Relaxed structures: Li2GeF6

Films of Li2GeF6 were cut with (001), (100) or (101) faces. Each has the bulk's composition, and bare surfaces. The in-plane lattice was held at the bulk's, and all atoms relaxed.

Li2GeF6 (P42/mnm), relaxed in HSE06:
{"group": "P4_2/mnm", "cell": {"a": 4.598, "c": 8.827}, "sites": [["F", "4f", 0.2218, 0.7782, 0.5], ["F", "8j", 0.1886, 0.8114, 0.1492], ["Ge", "2a", 0, 0, 0], ["Li", "4e", 0, 0, 0.3387]]}

The (001) surface of Li2GeF6 (P42/mnm), 8.8 Å film, relaxed in HSE06:
18
Lattice="4.5985 0 0 0 4.5985 0 0 0 20.2755" pbc="T T F"
F 3.695 0.903 6.627
F 0.903 3.695 6.627
Li 2.299 2.299 6.748
Ge 0 0 7.876
F 1.279 1.279 7.929
F 3.319 3.319 7.929
F 3.738 0.861 9.225
F 0.861 3.738 9.225
Li 2.299 2.299 9.444
Li 0 0 10.831
F 1.438 1.438 11.05
F 3.16 3.16 11.05
F 3.579 1.02 12.346
F 1.02 3.579 12.346
Ge 2.299 2.299 12.4
Li 0 0 13.528
F 1.396 1.396 13.648
F 3.202 3.202 13.648

The (001) surface of Li2GeF6 (P42/mnm), 8.8 Å film, relaxed in PBEsol:
18
Lattice="4.592 0 0 0 4.592 0 0 0 20.2755" pbc="T T F"
F 3.687 0.905 6.611
F 0.905 3.687 6.611
Li 2.296 2.296 6.73
Ge 0 0 7.876
F 1.288 1.288 7.932
F 3.304 3.304 7.932
F 3.726 0.866 9.235
F 0.866 3.726 9.235
Li 2.296 2.296 9.44
Li 0 0 10.836
F 1.43 1.43 11.04
F 3.162 3.162 11.04
F 3.584 1.008 12.343
F 1.008 3.584 12.343
Ge 2.296 2.296 12.399
Li 0 0 13.545
F 1.391 1.391 13.665
F 3.201 3.201 13.665

The (001) surface of Li2GeF6 (P42/mnm), 8.8 Å film, relaxed in r2SCAN:
18
Lattice="4.5589 0 0 0 4.5589 0 0 0 20.2755" pbc="T T F"
F 3.66 0.899 6.64
F 0.899 3.66 6.64
Li 2.279 2.279 6.738
Ge 0 0 7.9
F 1.279 1.279 7.95
F 3.28 3.28 7.95
F 3.696 0.863 9.247
F 0.863 3.696 9.247
Li 2.279 2.279 9.433
Li 0 0 10.843
F 1.417 1.417 11.029
F 3.142 3.142 11.029
F 3.558 1.001 12.325
F 1.001 3.558 12.325
Ge 2.279 2.279 12.376
Li 0 0 13.538
F 1.38 1.38 13.635
F 3.179 3.179 13.635

The (001) surface of Li2GeF6 (P42/mnm), 8.8 Å film, relaxed in r2SCAN+rVV10:
18
Lattice="4.5307 0 0 0 4.5307 0 0 0 20.2755" pbc="T T F"
F 3.635 0.896 6.649
F 0.896 3.635 6.649
Li 2.265 2.265 6.738
Ge 0 0 7.913
F 1.276 1.276 7.963
F 3.254 3.254 7.963
F 3.669 0.862 9.258
F 0.862 3.669 9.258
Li 2.265 2.265 9.431
Li 0 0 10.844
F 1.403 1.403 11.017
F 3.127 3.127 11.017
F 3.542 0.989 12.313
F 0.989 3.542 12.313
Ge 2.265 2.265 12.363
Li 0 0 13.538
F 1.37 1.37 13.626
F 3.161 3.161 13.626

The (100) surface of Li2GeF6 (P42/mnm), 9.2 Å film, relaxed in HSE06:
36
Lattice="4.5985 0 0 0 8.8263 0 0 0 21.9047" pbc="T T F"
F 3.764 4.413 6.382
F 3.914 1.239 6.605
F 3.914 7.587 6.605
Li 4.309 3.072 7.236
Li 4.309 5.754 7.236
Ge 4.52 0 7.671
F 1.028 1.236 8.276
F 1.028 7.59 8.276
F 1.094 4.413 8.389
F 3.334 0 8.945
F 3.203 3.064 8.952
F 3.203 5.762 8.952
Ge 2.278 4.413 9.698
Li 2.233 1.459 9.935
Li 2.233 7.367 9.935
F 1.369 3.104 10.582
F 1.369 5.723 10.582
F 1.183 0 10.826
F 3.482 4.413 11.079
F 3.668 1.309 11.322
F 3.668 7.517 11.322
Li 4.532 2.954 11.97
Li 4.532 5.872 11.97
Ge 4.578 0 12.207
F 0.904 1.349 12.953
F 1.034 4.413 12.96
F 0.904 7.477 12.953
F 3.393 0 13.516
F 3.327 3.177 13.629
F 3.327 5.65 13.629
Ge 2.22 4.413 14.234
Li 2.01 1.341 14.669
Li 2.01 7.485 14.669
F 1.615 3.174 15.3
F 1.615 5.652 15.3
F 1.465 0 15.523

The (100) surface of Li2GeF6 (P42/mnm), 9.2 Å film, relaxed in PBEsol:
36
Lattice="4.592 0 0 0 8.831 0 0 0 21.9047" pbc="T T F"
F 3.774 4.416 6.429
F 3.87 1.249 6.599
F 3.87 7.582 6.599
Li 4.354 3.071 7.274
Li 4.354 5.76 7.274
Ge 4.493 0 7.662
F 1.023 1.252 8.257
F 1.023 7.579 8.257
F 1.104 4.416 8.37
F 3.316 0 8.964
F 3.218 3.05 8.975
F 3.218 5.781 8.975
Ge 2.279 4.416 9.707
Li 2.229 1.463 9.927
Li 2.229 7.368 9.927
F 1.346 3.096 10.579
F 1.346 5.735 10.579
F 1.172 0 10.789
F 3.468 4.416 11.116
F 3.642 1.319 11.326
F 3.642 7.512 11.326
Li 4.525 2.952 11.977
Li 4.525 5.879 11.977
Ge 4.575 0 12.198
F 0.922 1.366 12.93
F 1.02 4.416 12.941
F 0.922 7.466 12.93
F 3.4 0 13.535
F 3.319 3.164 13.647
F 3.319 5.667 13.647
Ge 2.197 4.416 14.242
Li 2.058 1.345 14.63
Li 2.058 7.486 14.63
F 1.574 3.166 15.306
F 1.574 5.665 15.306
F 1.478 0 15.475

The (100) surface of Li2GeF6 (P42/mnm), 9.2 Å film, relaxed in r2SCAN:
36
Lattice="4.5589 0 0 0 8.7571 0 0 0 21.9047" pbc="T T F"
F 3.727 4.379 6.469
F 3.824 1.243 6.646
F 3.824 7.514 6.646
Li 4.339 3.047 7.311
Li 4.339 5.71 7.311
Ge 4.459 0 7.69
F 1.022 1.243 8.274
F 1.022 7.514 8.274
F 1.101 4.379 8.378
F 3.303 0 8.995
F 3.205 3.024 8.992
F 3.205 5.733 8.992
Ge 2.263 4.379 9.714
Li 2.217 1.446 9.928
Li 2.217 7.311 9.928
F 1.325 3.069 10.57
F 1.325 5.688 10.57
F 1.152 0 10.782
F 3.432 4.379 11.123
F 3.604 1.31 11.334
F 3.604 7.447 11.334
Li 4.496 2.932 11.977
Li 4.496 5.825 11.977
Ge 4.542 0 12.191
F 0.926 1.354 12.913
F 1.024 4.379 12.91
F 0.926 7.403 12.913
F 3.381 0 13.527
F 3.302 3.135 13.631
F 3.302 5.622 13.631
Ge 2.18 4.379 14.215
Li 2.06 1.332 14.594
Li 2.06 7.425 14.594
F 1.544 3.136 15.259
F 1.544 5.622 15.259
F 1.447 0 15.436

The (100) surface of Li2GeF6 (P42/mnm), 9.2 Å film, relaxed in r2SCAN+rVV10:
36
Lattice="4.5307 0 0 0 8.7032 0 0 0 21.9047" pbc="T T F"
F 3.666 4.352 6.514
F 3.777 1.242 6.672
F 3.777 7.461 6.672
Li 4.331 3.028 7.333
Li 4.331 5.675 7.333
Ge 4.43 0 7.705
F 1.031 1.243 8.27
F 1.031 7.46 8.27
F 1.108 4.352 8.366
F 3.294 0 9.026
F 3.205 2.997 9.014
F 3.205 5.706 9.014
Ge 2.251 4.352 9.717
Li 2.204 1.437 9.929
Li 2.204 7.266 9.929
F 1.299 3.044 10.558
F 1.299 5.659 10.558
F 1.132 0 10.761
F 3.397 4.352 11.143
F 3.564 1.307 11.347
F 3.564 7.396 11.347
Li 4.469 2.915 11.975
Li 4.469 5.789 11.975
Ge 4.517 0 12.188
F 0.939 1.354 12.891
F 1.029 4.352 12.879
F 0.939 7.349 12.891
F 3.373 0 13.539
F 3.296 3.108 13.635
F 3.296 5.595 13.635
Ge 2.164 4.352 14.2
Li 2.066 1.323 14.572
Li 2.066 7.38 14.572
F 1.511 3.109 15.232
F 1.511 5.594 15.232
F 1.401 0 15.391

The (101) surface of Li2GeF6 (P42/mnm), 8.1 Å film, relaxed in HSE06:
36
Lattice="9.9523 0 0 0 4.5985 0 0 0 19.8477" pbc="T T F"
F 1.979 3.047 6.517
F 6.955 3.85 6.517
F 3.585 1.087 6.707
F 8.561 1.212 6.707
Li 5.134 0.063 6.861
Li 0.158 2.236 6.861
F 4.393 3.219 7.733
F 9.369 3.679 7.733
Ge 7.835 0.038 7.842
Ge 2.858 2.261 7.842
F 6.316 1.012 8.057
F 1.339 1.287 8.057
F 7.214 3.404 9.021
F 2.237 3.494 9.021
F 8.643 0.897 9.222
F 3.667 1.402 9.222
Li 5.508 2.323 9.318
Li 0.531 4.575 9.318
Li 3.066 0.024 10.529
Li 8.042 2.276 10.529
F 9.883 3.196 10.626
F 4.907 3.701 10.626
F 1.36 1.104 10.827
F 6.336 1.195 10.827
F 2.258 3.311 11.79
F 7.235 3.587 11.79
Ge 0.739 2.337 12.005
Ge 5.716 4.561 12.005
F 4.181 0.92 12.115
F 9.157 1.38 12.115
Li 3.44 2.362 12.987
Li 8.416 4.536 12.987
F 4.989 3.386 13.141
F 0.013 3.511 13.141
F 6.595 0.748 13.331
F 1.619 1.551 13.331

The (101) surface of Li2GeF6 (P42/mnm), 8.1 Å film, relaxed in PBEsol:
36
Lattice="9.9536 0 0 0 4.592 0 0 0 19.8477" pbc="T T F"
F 1.972 3.063 6.516
F 6.949 3.825 6.516
F 3.582 1.086 6.684
F 8.559 1.21 6.684
Li 5.138 0.069 6.855
Li 0.161 2.227 6.855
F 4.407 3.219 7.745
F 9.384 3.669 7.745
Ge 7.834 0.038 7.844
Ge 2.858 2.258 7.844
F 6.306 1.024 8.05
F 1.329 1.272 8.05
F 7.209 3.399 9.041
F 2.232 3.489 9.041
F 8.655 0.913 9.223
F 3.678 1.383 9.223
Li 5.504 2.321 9.315
Li 0.527 4.567 9.315
Li 3.071 0.025 10.532
Li 8.048 2.271 10.532
F 9.873 3.209 10.624
F 4.896 3.679 10.624
F 1.366 1.103 10.807
F 6.342 1.193 10.807
F 2.269 3.32 11.798
F 7.246 3.568 11.798
Ge 0.74 2.334 12.004
Ge 5.717 4.554 12.004
F 4.168 0.923 12.103
F 9.145 1.373 12.103
Li 3.437 2.365 12.993
Li 8.414 4.523 12.993
F 4.993 3.382 13.163
F 0.016 3.506 13.163
F 6.603 0.767 13.331
F 1.626 1.529 13.331

The (101) surface of Li2GeF6 (P42/mnm), 8.1 Å film, relaxed in r2SCAN:
36
Lattice="9.8727 0 0 0 4.5589 0 0 0 19.8477" pbc="T T F"
F 1.975 3.064 6.543
F 6.912 3.774 6.543
F 3.562 1.085 6.705
F 8.498 1.194 6.705
Li 5.107 0.058 6.843
Li 0.17 2.221 6.843
F 4.378 3.206 7.769
F 9.315 3.632 7.769
Ge 7.778 0.034 7.862
Ge 2.842 2.246 7.862
F 6.259 1.014 8.049
F 1.323 1.265 8.049
F 7.151 3.378 9.057
F 2.214 3.461 9.057
F 8.587 0.912 9.229
F 3.651 1.367 9.229
Li 5.465 2.302 9.316
Li 0.529 4.536 9.316
Li 3.04 0.022 10.532
Li 7.976 2.257 10.532
F 9.791 3.192 10.619
F 4.854 3.646 10.619
F 1.355 1.098 10.791
F 6.291 1.181 10.791
F 2.246 3.293 11.799
F 7.183 3.545 11.799
Ge 0.727 2.313 11.985
Ge 5.663 4.525 11.985
F 4.127 0.927 12.079
F 9.063 1.353 12.079
Li 3.399 2.338 13.005
Li 8.335 4.501 13.005
F 4.943 3.365 13.143
F 0.007 3.473 13.143
F 6.53 0.785 13.305
F 1.594 1.495 13.305

The (101) surface of Li2GeF6 (P42/mnm), 8.1 Å film, relaxed in r2SCAN+rVV10:
36
Lattice="9.8119 0 0 0 4.5307 0 0 0 19.8477" pbc="T T F"
F 1.965 3.067 6.56
F 6.871 3.729 6.56
F 3.549 1.089 6.701
F 8.455 1.176 6.701
Li 5.082 0.056 6.835
Li 0.176 2.209 6.835
F 4.359 3.2 7.792
F 9.265 3.596 7.792
Ge 7.734 0.031 7.872
Ge 2.828 2.234 7.872
F 6.22 1.017 8.042
F 1.314 1.248 8.042
F 2.195 3.433 9.077
F 7.101 3.363 9.077
F 8.544 0.921 9.228
F 3.638 1.344 9.228
Li 5.432 2.286 9.317
Li 0.526 4.51 9.317
Li 3.021 0.021 10.531
Li 7.926 2.245 10.531
F 9.721 3.187 10.62
F 4.815 3.609 10.62
F 1.352 1.097 10.771
F 6.258 1.168 10.771
F 2.233 3.283 11.805
F 7.139 3.513 11.805
Ge 0.719 2.297 11.976
Ge 5.625 4.499 11.976
F 4.094 0.934 12.056
F 9 1.331 12.056
Li 3.371 2.322 13.013
Li 8.277 4.474 13.013
F 4.904 3.355 13.147
F 9.81 3.442 13.147
F 6.488 0.802 13.288
F 1.582 1.463 13.288
